Computed properties of ScVInC (P-6m2)

This crystal was modelled from ScNbInC (P-6m2; itself made from Hf2InC by substitution) by replacing Nb by V.

Method
GPAW relaxed the cell in PBEsol, with GPAW's PBE PAW data sets, plane waves to 550 eV, Gaussian smearing of 0.1 eV. That geometry also served for r2SCAN (VASP). A copy was also relaxed with the machine-learned potential PET-OMat-S.

Computing times, on virtual CPUs of a shared server
Method | k-points | One run
PBEsol (GPAW) | 14×14×3 | 3.2 min on 2 CPUs
r2SCAN (VASP) | 14×14×3 | not given
PET-OMat-S | n/a | under 1 s on 1 CPU
One run is the wall time to compute the 8-atom cell from scratch, at fixed geometry with those k-points, plus any analysis of its bands, orbitals and charges, which differs between methods.

The density of states is a broadened average over interpolated bands, and can be 20% or more from the value at the Fermi level itself. The formation energy's elemental references include diamond-cubic C.

Structure
The crystal is hexagonal (P-6m2). Its primitive cell in fractional coordinates:
a, b, c = 3.113, 3.113, 14.325 Å; α, β, γ = 90°, 90°, 120°
C 0 0 0.2718
C 0 0 0.7282
Sc 0.3333 0.6667 0.8198
Sc 0.3333 0.6667 0.1802
V 0.6667 0.3333 0.3407
V 0.6667 0.3333 0.6593
In 0.6667 0.3333 0
In 0.3333 0.6667 0.5

Properties
Property | Method and value
Formation energy (eV/atom) | PBEsol gives −0.498, PET-OMat-S gives −0.456
Volume per atom (Å³) | PBEsol gives 15.03, PET-OMat-S gives 15.76
Bulk modulus (GPa) | PET-OMat-S gives 103
Density of states at E_F (states/eV per atom) | PBEsol gives 0.49, r2SCAN gives 0.39

It has no band gap in PBEsol, and the states at the Fermi level are mainly V d and Sc d.

Stability
At 0 K, PET-OMat-S finds no imaginary vibration in a supercell of 32 atoms.